Relaxed structures: Pb5Se4Te

In Pb5Se4Te, every Pb atom was replaced by Cd or Sn. Each began in the structure of Pb5Se4Te, and the atoms and the lattice relaxed within its symmetry.

Sn5Se4Te (I-4m2), held on the lattice of Pb5Se4Te, relaxed in PBEsol (VASP):
{"group": "I-4m2", "cell": {"a": 4.864, "c": 34.183}, "sites": [["Se", "4f", 0, 0.5, 0.1446], ["Se", "4f", 0, 0.5, 0.5483], ["Sn", "2a", 0, 0, 0], ["Sn", "4e", 0, 0, 0.1922], ["Sn", "4e", 0, 0, 0.4036], ["Te", "2d", 0, 0.5, 0.75]]}
